Crystal record: Fe5Co2 (R-3m)

The starting structure is a calculated one from the Alexandria database (agm003258714).

Method
Structure relaxed by PBEsol in the program VASP. Also run on that structure: r2SCAN (VASP) and vdW-DF2 (VASP). Relaxed separately: the machine-learned potential MACE-MPA-0.

Computing times, on virtual CPUs of a shared Intel Xeon server
Method | k-points | One run
PBEsol (VASP) | 11×11×11 | not given
vdW-DF2 (VASP) | 11×11×11 | not given
r2SCAN (VASP) | 11×11×11 | not given
MACE-MPA-0 | n/a | under 1 s on 1 CPU
PBEsol+DMFT (w2dynamics) | 10×10×10 | 14 min on 16 CPUs
One run is the wall time to compute the 7-atom cell from scratch, at fixed geometry with those k-points, plus any analysis of its bands, orbitals and charges, which differs between methods. DMFT's k-points and times are for primitive cells, which can have fewer atoms, and one run covers its bands and all the iterations of its loop.

vdW-DF2 is the second nonlocal van der Waals functional, made for molecules. The density of states is a broadened average over interpolated bands, and can be 20% or more from the value at the Fermi level itself. The spins were started parallel, and another order may lie lower.

Structure
{"space_group": "R-3m (No. 166, hexagonal axes)", "abc_angstrom": [3.965, 3.965, 16.989], "angles": [90, 90, 120], "sites": [["Fe", "3a", 0, 0, 0], ["Fe", "6c", 0, 0, 0.1434], ["Fe", "6c", 0, 0, 0.4282], ["Co", "6c", 0, 0, 0.286]]}

Properties
Formation energy (eV/atom): PBEsol gives −0.020, MACE-MPA-0 gives −0.037
Spin moment per atom (μB): PBEsol gives 2.30, r2SCAN gives 2.42, vdW-DF2 gives 2.21
Volume per atom (Å³): PBEsol gives 11.02, MACE-MPA-0 gives 11.75
Bulk modulus (GPa): MACE-MPA-0 gives 215
Density of states at E_F (states/eV per atom): PBEsol gives 0.55, r2SCAN gives 0.30, vdW-DF2 gives 0.77

It has no band gap in PBEsol, and the states at the Fermi level are mainly Fe d and Co d. Dynamical mean-field theory (PBEsol+DMFT in w2dynamics; U = 7.3 eV and J = 0.88 eV on Co d; U = 6.6 eV and J = 0.82 eV on Fe d) describes the paramagnet at 600 K. Such results depend on U and J. The paramagnet is a bad metal, in which d electrons of Fe scatter too strongly to form quasiparticles, so it has no mass enhancement. It has unscreened d moments of up to 2.1 μB.

Stability
At 0 K, MACE-MPA-0 finds no imaginary vibration in a supercell of 56 atoms.